Relaxed structures: WP

Films of WP with (001) faces were cut to different thicknesses. Each has the bulk's composition, and bare surfaces. The in-plane lattice was held at the bulk's, and all atoms relaxed.

The (001) surface of WP (Pnma), 6.3 Å film, relaxed in PBE:
8
Lattice="5.7529 0 0 0 3.2685 0 0 0 18.4233" pbc="T T F"
P 1.162 0.817 6.559
W 2.849 2.451 7.356
W 5.692 2.451 8.015
P 3.933 0.817 8.839
P 1.82 2.451 9.584
W 0.06 0.817 10.409
W 2.904 0.817 11.067
P 4.591 2.451 11.865

The (001) surface of WP (Pnma), 9.4 Å film, relaxed in PBE:
12
Lattice="5.7529 0 0 0 3.2685 0 0 0 21.5486" pbc="T T F"
P 1.133 0.817 6.533
W 2.839 2.451 7.386
W 5.658 2.451 7.965
P 3.891 0.817 8.842
P 1.79 2.451 9.618
W 0.053 0.817 10.337
W 2.929 0.817 11.212
P 4.666 2.451 11.93
P 1.015 0.817 12.707
W 2.782 2.451 13.584
W 5.715 2.451 14.162
P 4.01 0.817 15.016

The (001) surface of WP (Pnma), 12.5 Å film, relaxed in PBE:
16
Lattice="5.7529 0 0 0 3.2685 0 0 0 24.6739" pbc="T T F"
P 1.18 0.817 6.542
W 2.891 2.451 7.38
W 5.706 2.451 7.978
P 3.944 0.817 8.836
P 1.828 2.451 9.602
W 0.095 0.817 10.362
W 2.959 0.817 11.175
P 4.698 2.451 11.91
P 1.055 0.817 12.764
W 2.794 2.451 13.499
W 5.658 2.451 14.312
P 3.925 0.817 15.072
P 1.809 2.451 15.838
W 0.047 0.817 16.696
W 2.862 0.817 17.294
P 4.573 2.451 18.132
